Crystal record: VPdCu (Imm2)

VPdCu was built from VNiAg (Imm2; itself made from VNi2 by substitution) by replacing Ag by Cu, then replacing Ni by Pd.

We optimised the atoms and lattice with plane-wave PBEsol, keeping the symmetry. We then ran r2SCAN on the result. For comparison we relaxed it with the machine-learned potential MACE-MPA-0.

Computing times, on virtual CPUs of a shared Intel Xeon (Granite Rapids) server
Method | k-points | One run
PBEsol | 14×14×14 | 2.4 min on 1 CPU
r2SCAN | 14×14×14 | 1.7 min on 1 CPU
MACE-MPA-0 | n/a | under 1 s on 1 CPU
One run is the wall time to compute the 3-atom cell from scratch, at fixed geometry with those k-points, plus any analysis of its bands, orbitals and charges, which differs between methods.

The density of states is a broadened average over interpolated bands, and can be 20% or more from the value at the Fermi level itself. The Fermi velocity is from interpolated bands, which at times puts it 10 to 20% too low.

The crystal is orthorhombic (Imm2). Its primitive cell in JSON:
{"lattice_angstrom": [[-3.9192, 1.8606, -1.3243], [-3.9192, -1.8606, 1.3243], [3.9192, 1.8606, 1.3243]], "species": ["V", "Pd", "Cu"], "fractional": [[0.9977, 0.9977, 0.0], [0.6675, 0.6675, 0.0], [0.3348, 0.3348, 0.0]]}

Property | PBEsol | MACE-MPA-0 | r2SCAN
Formation energy (eV/atom) | −0.143 | −0.094 | n/a
Volume per atom (Å³) | 12.88 | 13.58 | n/a
Bulk modulus (GPa) | n/a | 140 | n/a
Density of states at E_F (states/eV per atom) | 0.67 | n/a | 0.59
Mean Fermi velocity (10⁵ m/s) | 3.7 | n/a | 4.1

It has no band gap in PBEsol, and the states at the Fermi level are mainly V d.

At 0 K, MACE-MPA-0 finds no imaginary vibration in a supercell of 24 atoms.